Relaxed structures: CoSi2

One point defect at a time was put into CoSi2: Si vacancy; Si-on-Co antisite; Co interstitial. The perfect cell has 24 atoms. Its lattice was held, and the atoms relaxed.

A neutral Si vacancy in CoSi2 (Fm-3m), 24-atom cell, relaxed in PBE (VASP):
{"group": "F-43m", "cell": {"a": 10.716}, "sites": [["Co", "16e", 0.1243, 0.1243, 0.1243], ["Co", "16e", 0.1252, 0.1252, 0.6252], ["Si", "4b", 0, 0, 0.5], ["Si", "4c", 0.25, 0.25, 0.25], ["Si", "4d", 0.25, 0.25, 0.75], ["Si", "24f", 0, 0, 0.2514], ["Si", "24g", 0.0007, 0.25, 0.75]]}

A neutral Si-on-Co antisite in CoSi2 (Fm-3m), 24-atom cell, relaxed in PBE (VASP):
{"group": "Fm-3m", "cell": {"a": 10.716}, "sites": [["Co", "4b", 0, 0, 0.5], ["Co", "24d", 0, 0.25, 0.25], ["Si", "4a", 0, 0, 0], ["Si", "32f", 0.1231, 0.1231, 0.3769], ["Si", "32f", 0.1327, 0.1327, 0.1327]]}

A neutral Co interstitial in CoSi2 (Fm-3m), 24-atom cell, relaxed in PBE (VASP):
{"group": "Fm-3m", "cell": {"a": 10.716}, "sites": [["Co", "4a", 0, 0, 0], ["Co", "8c", 0.25, 0.25, 0.25], ["Co", "24e", 0, 0, 0.2458], ["Si", "32f", 0.1246, 0.1246, 0.3754], ["Si", "32f", 0.1301, 0.1301, 0.1301]]}
